WRe3S3Se5 (Pm)

This crystal was built from WMo3S3Se5 (Pm; itself made from MoSe2 by substitution) by replacing Mo by Re.

PBE+D3(BJ): plane-wave DFT (VASP), gave the structure

Computing times, on virtual CPUs of a shared server
Method | k-points | One run
PBE+D3(BJ) (VASP) | 6×11×3 | 2.3 min on 6 CPUs
r2SCAN+rVV10 (VASP) | 6×11×3 | 5.4 min on 6 CPUs
One run is the wall time to compute the 12-atom cell from scratch, at fixed geometry with those k-points, plus any analysis of its bands, orbitals and charges, which differs between methods.

A machine-learned potential finds that this structure, once disturbed, distorts and gains at least 14 meV per atom. The density of states is a broadened average over interpolated bands, and can be 20% or more from the value at the Fermi level itself. The formation energy's elemental references include the S8 molecule.

The crystal is monoclinic (Pm). Its primitive cell in POSCAR format:
WRe3S3Se5
1.0
5.6955 0 0.0085
0 3.1538 0
0.0148 0 12.5372
S Se Re W
3 5 3 1
Direct
0.3267 0 0.886
0.3298 0 0.6151
0.163 0.5 0.131
0.1606 0.5 0.3797
0.8481 0.5 0.8707
0.6635 0 0.3885
0.8489 0.5 0.6303
0.6642 0 0.1045
0.2128 0.5 0.7505
0.3521 0 0.2465
0.6165 0 0.7507
0.8137 0.5 0.2464

Method | Formation energy (eV/atom) | Volume per atom (Å³) | Density of states within 0.4 eV of E_F (states/eV per atom)
PBE+D3(BJ) | −0.374 | 18.77 | 0.36

It has no band gap in PBE+D3(BJ), and the states at the Fermi level are mainly Re d. Local-orbital vdW-DF in the program SIESTA disagrees on the volume per atom, giving 21.56 Å³.